Relaxed structures: ZrO2

Films of ZrO2 with (010) faces were cut to different thicknesses. Each has the bulk's composition, and bare surfaces. The in-plane lattice was held at the bulk's, and all atoms relaxed.

ZrO2 (Pbca), relaxed in HSE06:
{"group": "Pbca", "cell": {"a": 5.084, "b": 10.069, "c": 5.248}, "sites": [["O", "8c", 0.0017, 0.5215, 0.239], ["O", "8c", 0.1247, 0.2111, 0.8726], ["Zr", "8c", 0.247, 0.6157, 0.5343]]}

The (010) surface of ZrO2 (Pbca), 5.0 Å film, relaxed in HSE06:
12
Lattice="5.2482 0 0 0 5.084 0 0 0 17.2162" pbc="T T F"
O 1.742 0.384 6.509
O 0.882 2.926 6.509
Zr 0.381 1.315 7.528
Zr 2.243 3.857 7.528
O 3.995 0.084 8.214
O 3.878 2.626 8.214
O 1.371 2.458 9.002
O 1.254 5 9.002
Zr 3.005 1.227 9.689
Zr 4.867 3.769 9.689
O 4.367 2.158 10.707
O 3.506 4.7 10.707

The (010) surface of ZrO2 (Pbca), 5.0 Å film, relaxed in PBEsol:
12
Lattice="5.2486 0 0 0 5.0716 0 0 0 17.2162" pbc="T T F"
O 1.757 0.397 6.514
O 0.867 2.933 6.514
Zr 0.382 1.311 7.54
Zr 2.242 3.847 7.54
O 3.996 0.076 8.204
O 3.877 2.612 8.204
O 1.372 2.46 9.012
O 1.253 4.996 9.012
Zr 3.007 1.225 9.676
Zr 4.866 3.761 9.676
O 4.381 2.139 10.702
O 3.492 4.674 10.702

The (010) surface of ZrO2 (Pbca), 5.0 Å film, relaxed in r2SCAN:
12
Lattice="5.2703 0 0 0 5.0992 0 0 0 17.2162" pbc="T T F"
O 1.762 0.399 6.506
O 0.873 2.949 6.506
Zr 0.381 1.321 7.526
Zr 2.254 3.87 7.526
O 4.012 0.082 8.21
O 3.893 2.632 8.21
O 1.377 2.467 9.006
O 1.258 5.017 9.006
Zr 3.016 1.229 9.69
Zr 4.889 3.778 9.69
O 4.398 2.15 10.71
O 3.508 4.7 10.71

The (010) surface of ZrO2 (Pbca), 10.0 Å film, relaxed in HSE06:
24
Lattice="5.2482 0 0 0 5.084 0 0 0 22.2383" pbc="T T F"
O 1.773 0.444 6.489
O 0.851 2.986 6.489
Zr 0.35 1.358 7.492
Zr 2.274 3.9 7.492
O 4.035 0.06 8.32
O 3.837 2.602 8.32
O 1.331 2.532 8.918
O 1.293 5.074 8.918
Zr 2.866 1.294 9.761
Zr 5.006 3.836 9.761
O 4.584 1.938 10.71
O 3.288 4.48 10.71
O 1.96 1.938 11.528
O 0.664 4.48 11.528
Zr 0.242 1.294 12.477
Zr 2.382 3.836 12.477
O 3.956 2.532 13.321
O 3.917 5.074 13.321
O 1.411 0.06 13.919
O 1.213 2.602 13.919
Zr 2.974 1.358 14.747
Zr 4.898 3.9 14.747
O 4.397 0.444 15.75
O 3.476 2.986 15.75

The (010) surface of ZrO2 (Pbca), 10.0 Å film, relaxed in PBEsol:
24
Lattice="5.2486 0 0 0 5.0716 0 0 0 22.2383" pbc="T T F"
O 1.786 0.457 6.501
O 0.839 2.993 6.501
Zr 0.35 1.353 7.509
Zr 2.274 3.889 7.509
O 4.035 0.053 8.317
O 3.838 2.589 8.317
O 1.333 2.53 8.935
O 1.292 5.066 8.935
Zr 2.871 1.293 9.76
Zr 5.002 3.829 9.76
O 4.595 1.921 10.705
O 3.278 4.457 10.705
O 1.971 1.921 11.534
O 0.653 4.457 11.534
Zr 0.247 1.293 12.478
Zr 2.378 3.829 12.478
O 3.957 2.53 13.303
O 3.916 5.066 13.303
O 1.411 0.053 13.921
O 1.213 2.589 13.921
Zr 2.974 1.353 14.729
Zr 4.899 3.889 14.729
O 4.41 0.457 15.737
O 3.463 2.993 15.737

The (010) surface of ZrO2 (Pbca), 10.0 Å film, relaxed in r2SCAN:
24
Lattice="5.2703 0 0 0 5.0992 0 0 0 22.2383" pbc="T T F"
O 1.794 0.46 6.481
O 0.841 3.01 6.481
Zr 0.349 1.363 7.484
Zr 2.286 3.913 7.484
O 4.054 0.055 8.309
O 3.851 2.605 8.309
O 1.336 2.541 8.917
O 1.299 5.09 8.917
Zr 2.878 1.298 9.757
Zr 5.028 3.847 9.757
O 4.609 1.931 10.706
O 3.296 4.481 10.706
O 1.974 1.931 11.532
O 0.661 4.481 11.532
Zr 0.243 1.298 12.482
Zr 2.393 3.847 12.482
O 3.972 2.541 13.321
O 3.934 5.09 13.321
O 1.419 0.055 13.929
O 1.216 2.605 13.929
Zr 2.984 1.363 14.754
Zr 4.921 3.913 14.754
O 4.429 0.46 15.757
O 3.476 3.01 15.757

The (010) surface of ZrO2 (Pbca), 15.1 Å film, relaxed in HSE06:
36
Lattice="5.2482 0 0 0 5.084 0 0 0 27.2605" pbc="T T F"
O 1.774 0.418 6.482
O 0.851 2.96 6.482
Zr 0.348 1.332 7.484
Zr 2.276 3.874 7.484
O 4.04 0.032 8.318
O 3.833 2.574 8.318
O 1.325 2.508 8.91
O 1.299 5.05 8.91
Zr 2.855 1.271 9.758
Zr 5.017 3.813 9.758
O 4.575 1.922 10.717
O 3.297 4.464 10.717
O 1.966 1.899 11.518
O 0.658 4.441 11.518
Zr 0.196 1.254 12.468
Zr 2.428 3.796 12.468
O 3.877 0.004 13.408
O 3.996 2.546 13.408
O 1.253 2.538 13.852
O 1.371 5.08 13.852
Zr 2.82 1.288 14.792
Zr 5.052 3.83 14.792
O 4.59 0.643 15.742
O 3.282 3.185 15.742
O 1.951 0.62 16.544
O 0.673 3.162 16.544
Zr 0.231 1.271 17.502
Zr 2.393 3.813 17.502
O 3.949 0.034 18.35
O 3.923 2.576 18.35
O 1.415 2.51 18.943
O 1.209 5.052 18.943
Zr 2.972 1.21 19.776
Zr 4.9 3.752 19.776
O 4.398 2.124 20.778
O 3.475 4.666 20.778

The (010) surface of ZrO2 (Pbca), 15.1 Å film, relaxed in PBEsol:
36
Lattice="5.2486 0 0 0 5.0716 0 0 0 27.2605" pbc="T T F"
O 1.786 0.436 6.5
O 0.838 2.972 6.5
Zr 0.348 1.332 7.507
Zr 2.277 3.867 7.507
O 4.039 0.031 8.321
O 3.834 2.566 8.321
O 1.327 2.51 8.934
O 1.297 5.046 8.934
Zr 2.861 1.274 9.763
Zr 5.012 3.809 9.763
O 4.588 1.907 10.715
O 3.285 4.442 10.715
O 1.977 1.882 11.532
O 0.647 4.418 11.532
Zr 0.199 1.254 12.475
Zr 2.425 3.79 12.475
O 3.876 0.008 13.398
O 3.997 2.544 13.398
O 1.252 2.528 13.863
O 1.372 5.063 13.863
Zr 2.824 1.282 14.786
Zr 5.049 3.817 14.786
O 4.601 0.653 15.728
O 3.272 3.189 15.728
O 1.964 0.629 16.545
O 0.66 3.165 16.545
Zr 0.236 1.262 17.497
Zr 2.388 3.798 17.497
O 3.952 0.025 18.327
O 3.921 2.561 18.327
O 1.415 2.505 18.939
O 1.21 5.041 18.939
Zr 2.972 1.204 19.753
Zr 4.901 3.74 19.753
O 4.41 2.099 20.76
O 3.462 4.635 20.76

The (010) surface of ZrO2 (Pbca), 15.1 Å film, relaxed in r2SCAN:
36
Lattice="5.2703 0 0 0 5.0992 0 0 0 27.2605" pbc="T T F"
O 1.795 0.436 6.469
O 0.84 2.986 6.469
Zr 0.347 1.338 7.471
Zr 2.289 3.888 7.471
O 4.059 0.029 8.301
O 3.847 2.579 8.301
O 1.33 2.517 8.904
O 1.305 5.067 8.904
Zr 2.867 1.275 9.748
Zr 5.038 3.824 9.748
O 4.602 1.915 10.705
O 3.304 4.464 10.705
O 1.981 1.892 11.518
O 0.654 4.442 11.518
Zr 0.196 1.258 12.467
Zr 2.439 3.808 12.467
O 3.892 0.007 13.401
O 4.013 2.557 13.401
O 1.257 2.543 13.86
O 1.378 5.092 13.86
Zr 2.831 1.291 14.794
Zr 5.074 3.841 14.794
O 4.616 0.658 15.742
O 3.289 3.207 15.742
O 1.966 0.635 16.555
O 0.669 3.185 16.555
Zr 0.232 1.275 17.513
Zr 2.403 3.824 17.513
O 3.966 0.033 18.356
O 3.94 2.582 18.356
O 1.423 2.52 18.959
O 1.212 5.07 18.959
Zr 2.982 1.211 19.79
Zr 4.924 3.761 19.79
O 4.43 2.113 20.791
O 3.475 4.663 20.791
